Relaxed structures: ZnSiAs2

In ZnSiAs2, every Zn atom was replaced by Be, Mg or Cd. Each began in the structure of ZnSiAs2, and the atoms and the lattice relaxed within its symmetry.

CdSiAs2 (I-42d), held on the lattice of ZnSiAs2, relaxed in r2SCAN (VASP):
{"group": "I-42d", "cell": {"a": 5.607, "c": 10.926}, "sites": [["As", "8d", 0.2116, 0.75, 0.625], ["Cd", "4a", 0, 0, 0], ["Si", "4b", 0, 0, 0.5]]}
